Relaxed structures: Mg4GeSiO8

In Mg4GeSiO8, one Mg atom in 8 (site 1 of 4) was replaced by Na, Cu or Ag. All runs used one cell of 28 atoms, in which the atoms and the lattice relaxed.

Na substituting for Mg (site 1 of 4) in Mg4GeSiO8 (Ima2), 1 in 8, spin-polarized, relaxed in PBE (VASP):
28
Lattice="5.8999 0 0 2.95 4.1348 5.821 2.95 -4.3018 5.9409" pbc="T T T"
O 4.425 -0.133 2.814
Na 1.475 -2.097 2.935
O 1.475 0.191 2.858
Mg 4.425 2.033 2.886
Ge 7.375 2.963 4.285
Ge 4.425 -3.153 4.433
Mg 2.947 -0.07 4.388
Mg 5.903 -0.07 4.388
O 2.999 2.036 4.381
O 5.851 2.036 4.381
O 2.977 -2.159 4.524
O 5.873 -2.159 4.524
Mg 7.375 -2.46 5.907
O 7.375 -0.321 5.868
O 4.425 0.147 5.876
Mg 4.425 2.283 5.908
O 7.375 3.9 5.884
O 4.425 -4.073 6.044
Mg 5.895 -0.09 7.338
Mg 8.855 -0.09 7.338
O 6.027 2.033 7.251
O 8.723 2.033 7.251
Si 7.375 2.968 7.326
O 5.837 -2.246 7.401
O 8.913 -2.246 7.401
Si 4.425 -3.137 7.48
O 10.325 -0.231 8.855
O 7.375 -0.139 8.86

Cu substituting for Mg (site 1 of 4) in Mg4GeSiO8 (Ima2), 1 in 8, spin-polarized, relaxed in PBE (VASP):
28
Lattice="5.793 0 0 2.8965 4.2397 5.7953 2.8965 -4.3195 5.8525" pbc="T T T"
Si 4.345 -1.115 1.571
O 4.345 -0.069 2.844
O 1.448 0.196 2.823
Cu 1.448 -2.133 2.91
Mg 4.345 2.083 2.876
O 2.875 -2.194 4.336
O 5.815 -2.194 4.336
Ge 7.241 3.063 4.282
Mg 2.883 -0.017 4.387
Mg 5.807 -0.017 4.387
O 2.937 2.112 4.372
O 5.753 2.112 4.372
Mg 7.241 -2.4 5.836
O 7.241 -0.315 5.813
O 4.345 0.231 5.829
O 4.345 -4.074 5.907
Mg 4.345 2.317 5.866
O 7.241 3.992 5.898
Mg 5.779 -0.068 7.228
Mg 8.703 -0.068 7.228
O 5.735 -2.243 7.288
O 8.748 -2.243 7.288
O 5.868 2.174 7.329
O 8.615 2.174 7.329
Si 4.345 -3.146 7.359
O 7.241 -0.112 8.724
O 10.138 -0.156 8.758
Ge 7.241 1.03 10.072

Ag substituting for Mg (site 1 of 4) in Mg4GeSiO8 (Ima2), 1 in 8, spin-polarized, relaxed in PBE (VASP):
28
Lattice="5.8651 0 0 2.9325 4.2478 5.8106 2.9325 -4.3913 5.9135" pbc="T T T"
Si 4.399 -1.103 1.539
O 4.399 -0.088 2.843
Ag 1.466 -2.147 2.929
O 1.466 0.294 2.871
Mg 4.399 2.087 2.881
Ge 7.331 3.026 4.292
Mg 2.925 -0.022 4.428
Mg 5.872 -0.022 4.428
O 2.985 2.108 4.391
O 5.813 2.108 4.391
O 2.979 -2.236 4.464
O 5.818 -2.236 4.464
O 7.331 -0.365 5.845
Mg 7.331 -2.456 5.892
O 4.399 0.218 5.88
Mg 4.399 2.305 5.878
O 7.331 4.018 5.883
O 4.399 -4.164 6.007
O 5.811 -2.302 7.34
O 8.851 -2.302 7.34
Mg 5.853 -0.13 7.272
Mg 8.81 -0.13 7.272
O 6.003 2.153 7.271
O 8.66 2.153 7.271
Si 4.399 -3.18 7.43
O 10.264 -0.313 8.8
O 7.331 -0.156 8.791
Ge 7.331 0.946 10.181
